Relaxed structures: RuPS

Films of RuPS with (001) faces were cut to different thicknesses. Each has the bulk's composition, and bare surfaces. The in-plane lattice was held at the bulk's, and all atoms relaxed.

RuPS (P21/c), relaxed in PBEsol:
{"group": "P2_1/c", "cell": {"a": 5.704, "b": 5.732, "c": 5.775, "beta": 110.86}, "sites": [["P", "4e", 0.3498, 0.1235, 0.6261], ["Ru", "4e", 0.2252, 0.0017, 0.206], ["S", "4e", 0.1643, 0.6226, 0.3083]]}

The (001) surface of RuPS (P21/c), 5.4 Å film, relaxed in PBEsol:
12
Lattice="5.7323 0 0 0 5.7037 0 0 0 17.0354" pbc="T T F"
S 0.606 1.136 6.746
P 2.059 3.904 6.857
Ru 2.771 1.88 7.425
Ru 0.037 4.703 7.373
S 3.533 5.394 7.481
P 4.928 2.564 7.6
P 0.804 5.196 9.436
Ru 2.961 0.175 9.611
S 2.2 2.365 9.555
Ru 5.696 3.056 9.662
P 3.673 3.855 10.179
S 5.127 0.919 10.29

The (001) surface of RuPS (P21/c), 8.1 Å film, relaxed in PBEsol:
18
Lattice="5.7323 0 0 0 5.7037 0 0 0 19.7337" pbc="T T F"
S 0.665 0.962 6.79
P 2.104 3.742 6.898
Ru 2.827 1.688 7.412
Ru 0.071 4.523 7.437
S 3.589 5.226 7.419
P 4.983 2.385 7.646
S 2.188 2.268 9.445
P 0.784 5.077 9.461
Ru 5.722 2.953 9.788
Ru 2.856 0.13 9.946
S 5.054 0.815 10.289
P 3.651 3.71 10.272
P 2.117 0.698 12.088
Ru 5.694 1.396 12.321
S 0.723 3.561 12.314
Ru 2.937 4.265 12.297
P 4.97 5.045 12.836
S 3.531 2.122 12.944

The (001) surface of RuPS (P21/c), 10.8 Å film, relaxed in PBEsol:
24
Lattice="5.7323 0 0 0 5.7037 0 0 0 22.4317" pbc="T T F"
S 0.593 1.186 6.77
P 2.076 3.954 6.868
Ru 2.776 1.921 7.435
Ru 0.017 4.744 7.379
S 3.529 5.435 7.534
P 4.925 2.608 7.66
P 0.743 5.285 9.409
S 2.153 2.486 9.472
Ru 2.847 0.319 9.736
Ru 5.7 3.187 9.772
S 5.067 0.977 10.349
P 3.561 3.895 10.429
P 2.171 0.217 12.003
S 0.666 3.135 12.082
Ru 0.033 0.924 12.659
Ru 2.885 3.792 12.696
S 3.579 1.625 12.96
P 4.989 4.53 13.023
P 0.807 1.504 14.771
S 2.203 4.38 14.898
Ru 2.957 2.19 14.997
Ru 5.715 5.071 15.053
P 3.656 0.158 15.563
S 5.139 2.925 15.662
